Relaxed structures: Bi2O2Te

A uniaxial stress strained Bi2O2Te along [110]. Positive strain is tensile. The atoms and the rest of the lattice relaxed, so that the only stress is the imposed one.

Bi2O2Te (I4/mmm), relaxed in HSE06 (VASP):
{"group": "I4/mmm", "cell": {"a": 3.971, "c": 12.712}, "sites": [["Bi", "4e", 0, 0, 0.3462], ["O", "4d", 0, 0.5, 0.25], ["Te", "2a", 0, 0, 0]]}

Bi2O2Te (I4/mmm), -0.5% uniaxial strain along [110], relaxed in HSE06 (VASP):
{"group": "Fmmm", "cell": {"a": 5.589, "b": 5.623, "c": 12.727}, "sites": [["Bi", "8i", 0, 0, 0.3463], ["O", "8f", 0.25, 0.25, 0.25], ["Te", "4a", 0, 0, 0]]}

Bi2O2Te (I4/mmm), -0.5% uniaxial strain along [110], relaxed in PBEsol (VASP):
{"group": "Fmmm", "cell": {"a": 5.584, "b": 5.618, "c": 12.648}, "sites": [["Bi", "8i", 0, 0, 0.3478], ["O", "8f", 0.25, 0.25, 0.25], ["Te", "4a", 0, 0, 0]]}

Bi2O2Te (I4/mmm), -0.5% uniaxial strain along [110], relaxed in r2SCAN (VASP):
{"group": "Fmmm", "cell": {"a": 5.618, "b": 5.653, "c": 12.813}, "sites": [["Bi", "8i", 0, 0, 0.3462], ["O", "8f", 0.25, 0.25, 0.25], ["Te", "4a", 0, 0, 0]]}

Bi2O2Te (I4/mmm), +0.5% uniaxial strain along [110], relaxed in HSE06 (VASP):
{"group": "Fmmm", "cell": {"a": 5.608, "b": 5.645, "c": 12.698}, "sites": [["Bi", "8i", 0, 0, 0.3461], ["O", "8f", 0.25, 0.25, 0.25], ["Te", "4a", 0, 0, 0]]}

Bi2O2Te (I4/mmm), +0.5% uniaxial strain along [110], relaxed in PBEsol (VASP):
{"group": "Fmmm", "cell": {"a": 5.606, "b": 5.64, "c": 12.601}, "sites": [["Bi", "8i", 0, 0, 0.3476], ["O", "8f", 0.25, 0.25, 0.25], ["Te", "4a", 0, 0, 0]]}

Bi2O2Te (I4/mmm), +0.5% uniaxial strain along [110], relaxed in r2SCAN (VASP):
{"group": "Fmmm", "cell": {"a": 5.639, "b": 5.674, "c": 12.771}, "sites": [["Bi", "8i", 0, 0, 0.346], ["O", "8f", 0.25, 0.25, 0.25], ["Te", "4a", 0, 0, 0]]}

Bi2O2Te (I4/mmm), +1% uniaxial strain along [110], relaxed in HSE06 (VASP):
{"group": "Fmmm", "cell": {"a": 5.6, "b": 5.673, "c": 12.684}, "sites": [["Bi", "8i", 0, 0, 0.3459], ["O", "8f", 0.25, 0.25, 0.25], ["Te", "4a", 0, 0, 0]]}

Bi2O2Te (I4/mmm), +1% uniaxial strain along [110], other dimensions held, relaxed in HSE06 (VASP):
{"group": "Fmmm", "cell": {"a": 5.617, "b": 5.673, "c": 12.707}, "sites": [["Bi", "8i", 0, 0, 0.3457], ["O", "8f", 0.25, 0.25, 0.25], ["Te", "4a", 0, 0, 0]]}

Bi2O2Te (I4/mmm), +1% uniaxial strain along [110], other dimensions held, relaxed in PBEsol (VASP):
{"group": "Fmmm", "cell": {"a": 5.612, "b": 5.668, "c": 12.623}, "sites": [["Bi", "8i", 0, 0, 0.3473], ["O", "8f", 0.25, 0.25, 0.25], ["Te", "4a", 0, 0, 0]]}

Bi2O2Te (I4/mmm), +1% uniaxial strain along [110], other dimensions held, relaxed in r2SCAN (VASP):
{"group": "Fmmm", "cell": {"a": 5.646, "b": 5.703, "c": 12.791}, "sites": [["Bi", "8i", 0, 0, 0.3457], ["O", "8f", 0.25, 0.25, 0.25], ["Te", "4a", 0, 0, 0]]}
